Relaxed structures: Na2LiF3

Biaxial strain was applied to Na2LiF3 in the (0001) plane. Positive strain is tensile. Indices refer to the conventional cell of the ordered crystal (P-3m1). On the cubic axes of the simpler crystal in which Li and Na aren't told apart, (0001) is of the type {111}. The atoms and the rest of the lattice relaxed, so that the only stress is the imposed one.

Na2LiF3 (P-3m1), relaxed in PBE (VASP):
{"group": "P-3m1", "cell": {"a": 3.171, "c": 7.847}, "sites": [["F", "1b", 0, 0, 0.5], ["F", "2d", "1/3", "2/3", 0.8561], ["Li", "1a", 0, 0, 0], ["Na", "2d", "1/3", "2/3", 0.322]]}

Na2LiF3 (P-3m1), -2% biaxial strain in the (0001) plane, relaxed in PBE (VASP):
{"group": "P-3m1", "cell": {"a": 3.108, "c": 7.937}, "sites": [["F", "1b", 0, 0, 0.5], ["F", "2d", "1/3", "2/3", 0.8567], ["Li", "1a", 0, 0, 0], ["Na", "2d", "1/3", "2/3", 0.3218]]}

Na2LiF3 (P-3m1), -1% biaxial strain in the (0001) plane, relaxed in PBE (VASP):
{"group": "P-3m1", "cell": {"a": 3.139, "c": 7.892}, "sites": [["F", "1b", 0, 0, 0.5], ["F", "2d", "1/3", "2/3", 0.8564], ["Li", "1a", 0, 0, 0], ["Na", "2d", "1/3", "2/3", 0.3219]]}

Na2LiF3 (P-3m1), +1% biaxial strain in the (0001) plane, relaxed in PBE (VASP):
{"group": "P-3m1", "cell": {"a": 3.203, "c": 7.801}, "sites": [["F", "1b", 0, 0, 0.5], ["F", "2d", "1/3", "2/3", 0.8558], ["Li", "1a", 0, 0, 0], ["Na", "2d", "1/3", "2/3", 0.3221]]}

Na2LiF3 (P-3m1), +2% biaxial strain in the (0001) plane, relaxed in PBE (VASP):
{"group": "P-3m1", "cell": {"a": 3.234, "c": 7.754}, "sites": [["F", "1b", 0, 0, 0.5], ["F", "2d", "1/3", "2/3", 0.8555], ["Li", "1a", 0, 0, 0], ["Na", "2d", "1/3", "2/3", 0.3222]]}

Na2LiF3 (P-3m1), +2% biaxial strain in the (0001) plane, other dimensions held, relaxed in PBE (VASP):
{"group": "P-3m1", "cell": {"a": 3.234, "c": 7.847}, "sites": [["F", "1b", 0, 0, 0.5], ["F", "2d", "1/3", "2/3", 0.8552], ["Li", "1a", 0, 0, 0], ["Na", "2d", "1/3", "2/3", 0.3223]]}
